Crystal record: IrPd2NiSi4 (Pm)

IrPd2NiSi4 was built from PtPd2NiSi4 (Pm; itself made from PtSi by substitution) by replacing Pt by Ir.

How was it computed?
The geometry is from PBEsol (420 eV cutoff) under symmetry constraints. Values from the machine-learned potential MACE-MPA-0 follow a separate relaxation.

Computing times, on virtual CPUs of a shared Intel Xeon (Granite Rapids) server
Method | k-points | One run
PBEsol | 4×10×4 | 3.8 min on 2 CPUs
r2SCAN | 4×10×4 | 4.2 min on 2 CPUs
MACE-MPA-0 | n/a | under 1 s on 1 CPU
One run is the wall time to compute the 16-atom cell from scratch, at fixed geometry with those k-points, plus any analysis of its bands, orbitals and charges, which differs between methods.

The density of states is a broadened average over interpolated bands, and can be 20% or more from the value at the Fermi level itself. The properties listed below are for a state with no moment on Ni.

Where are the atoms?
Monoclinic, Pm (No. 6), with a = 8.033 Å, b = 3.439 Å, c = 8.048 Å, β = 95.7°
Si 1a (0.377, 0, 0.296), 1b (0.614, 1/2, 0.692), 1a (0.302, 0, 0.882), 1b (0.693, 1/2, 0.125), 1a (0.880, 0, 0.802), 1b (0.129, 1/2, 0.211), 1a (0.802, 0, 0.375), 1b (0.201, 1/2, 0.614)
Ni 1b (0.397, 1/2, 0.095), 1a (0.099, 0, 0.403)
Pd 1a (0.598, 0, 0.912), 1a (0.911, 0, 0.102), 1b (0.096, 1/2, 0.908), 1b (0.907, 1/2, 0.591)
Ir 1a (0.399, 0, 0.597), 1b (0.594, 1/2, 0.395)

What is known of its stability?
At 0 K, MACE-MPA-0 finds a vibration that is very soft or unstable.

What does the calculation predict?
Method | Formation energy (eV/atom) | Volume per atom (Å³) | Bulk modulus (GPa) | Density of states within 0.4 eV of E_F (states/eV per atom)
PBEsol | −0.635 | 13.82 | n/a | 0.27
MACE-MPA-0 | −0.561 | 14.08 | 162 | n/a

It has no band gap in PBEsol.